MgCdI4 (P2/m)

The starting structure is a calculated one from the Alexandria database (agm005741050).

We optimised the atoms and lattice with plane-wave HSE06+D3 in VASP, keeping the symmetry. We then ran r2SCAN (VASP) on the result. For comparison we relaxed it with r2SCAN+D3(BJ) (VASP) and the machine-learned potential SevenNet-0+D3(BJ).

Computing times, on virtual CPUs of a shared Intel Xeon server
Method | k-points | One run
HSE06+D3 (VASP) | 3×5×3 | 5 min on 4 CPUs
r2SCAN+D3(BJ) (VASP) | 4×7×4 | 2.9 min on 1 CPU
r2SCAN (VASP) | 4×7×4 | 4.4 min on 1 CPU
TASK (VASP) | 4×7×4 | 2.7 min on 1 CPU
SevenNet-0+D3(BJ) | n/a | under 1 s on 1 CPU
One run is the wall time to compute the 6-atom cell from scratch, at fixed geometry with those k-points, plus any analysis of its bands, orbitals and charges, which differs between methods. Semilocal runs correct the energies, forces and stresses of HSE06+D3 (VASP) for a coarse k-mesh, and a single run's time leaves them out.

Spin-orbit coupling is left out of the properties listed below, though the crystal holds I. The formation energy's elemental references include the I2 molecule. HSE06+D3 (VASP): In tests on layered crystals, this functional mostly had a layer's own lattice within 1%, but put the layers 2 to 3% too far apart.

The crystal is monoclinic (P2/m). Its primitive cell in fractional coordinates:
a, b, c = 7.313, 4.213, 7.511 Å; α, β, γ = 90°, 109.02°, 90°
Mg 0 0 0
Cd 0.5 0.5 0
I 0.2465 0 0.7617
I 0.7535 0 0.2383
I 0.2383 0.5 0.2356
I 0.7617 0.5 0.7644

Mg has 6 I at 2.93 Å; Cd has 6 I at 2.99 to 3.00 Å.

Property | Method and value
Band gap (eV) | HSE06+D3 gives 3.04, r2SCAN+D3(BJ) gives 2.45, r2SCAN gives 2.51
Formation energy (eV/atom) | r2SCAN+D3(BJ) gives −1.206, SevenNet-0+D3(BJ) gives −1.139
Volume per atom (Å³) | HSE06+D3 gives 36.47, r2SCAN+D3(BJ) gives 35.38, SevenNet-0+D3(BJ) gives 34.64
Bulk modulus (GPa) | SevenNet-0+D3(BJ) gives 17
Harmonic-mean electron mass (m_e) | r2SCAN+D3(BJ) gives 0.399, r2SCAN gives 0.419
Harmonic-mean hole mass (m_e) | r2SCAN gives 1.03
Shear modulus (GPa) | SevenNet-0+D3(BJ) gives 8

In HSE06+D3 the gap is indirect.

At 0 K, local-orbital LDA in the program SIESTA finds no imaginary vibration at the zone centre.